VPt3BSi3 (P63/m)

The starting structure is that of ZrIr3B4 (P63/m), with Zr replaced by V, Ir replaced by Pt, and the B on one of its sites replaced by Si.

Method
VASP relaxed the atoms and the lattice in PBE, with PBE PAW potentials (B, Si, V_pv, Pt), a 520 eV cutoff, Gaussian smearing of 0.1 eV and 4×4×7 k-points along the computed cell's own vectors. The spins are collinear and spin–orbit coupling is left out, so no moment has an orbital part. An atom's moment is the part within a sphere round it, so the atoms' moments needn't add up to the cell's. In a test, such moments on V to Ni lay typically 0.2 to 0.4 μB from measured ordered moments. In a test, a search of spin orders like the one below ended with antiparallel spins for three in four known antiferromagnets, and with parallel ones for seven in eight ferromagnets.

Computing times, on virtual CPUs of a shared server
Method | k-points | Work | Runs | Total CPU time
PBE (VASP) | 4×4×7 | 1 cell of 16 atoms, relaxed | 4 | 33 min
A total includes any relaxation, mostly from another method's geometry, and further runs for band edges, spin states, other properties or references, whose cells and meshes can differ.

A machine-learned potential finds that the relaxed structure, once disturbed, distorts and gains about 225 meV per atom or more. The PBE formation energy is against the pure elements, each relaxed by the same method, and has no fitted corrections. In a test on known compounds, such values lay typically 0.05 eV per atom from measured enthalpies, and over 0.18 in one case of ten. It doesn't show whether the crystal is stable against other compounds.

Structure
The crystal is hexagonal (P63/m). Its 16-atom cell in extended XYZ format, in Å:
16
Lattice="8.0489 0 0 -4.0245 6.9706 0 0 0 4.0114" pbc="T T T"
B 0 0 0
B 0 0 2.006
Si 5.51 3.829 1.003
Si 1.978 2.858 1.003
Si 4.585 0.284 1.003
Si -1.486 3.142 3.009
Si 2.046 4.113 3.009
Si -0.561 6.686 3.009
V 4.024 2.324 3.009
V 0 4.647 1.003
Pt 3.451 4.889 1.003
Pt 2.089 0.545 1.003
Pt 6.533 1.537 1.003
Pt 0.573 2.082 3.009
Pt 1.935 6.426 3.009
Pt -2.508 5.434 3.009

Spin moments in μB, in the same order of atoms:
PBE: 0.01 0.01 −0.03 −0.03 −0.03 −0.03 −0.03 −0.03 1.30 1.30 0.02 0.02 0.02 0.02 0.02 0.02

Results
Net spin moment of the 16-atom cell: PBE gives 2.82 μB
Formation energy: PBE gives −0.115 eV/atom
Volume: PBE gives 14.07 Å³ per atom

In PBE the state given has parallel spins, and no gap or one of under 0.1 eV. Its spins started with sizes of 2.5 μB on V. The crystal was first relaxed from a start with parallel spins, and one other pattern of signs was then tried at that geometry. The first state is the one given. The other had antiparallel spins that cancel, and lay 20 meV per atom of V above it. An order that wasn't tried may lie lower. The relaxation kept the symmetry of the atoms and their starting spins. Any distortions of under 0.02 Å were then averaged out.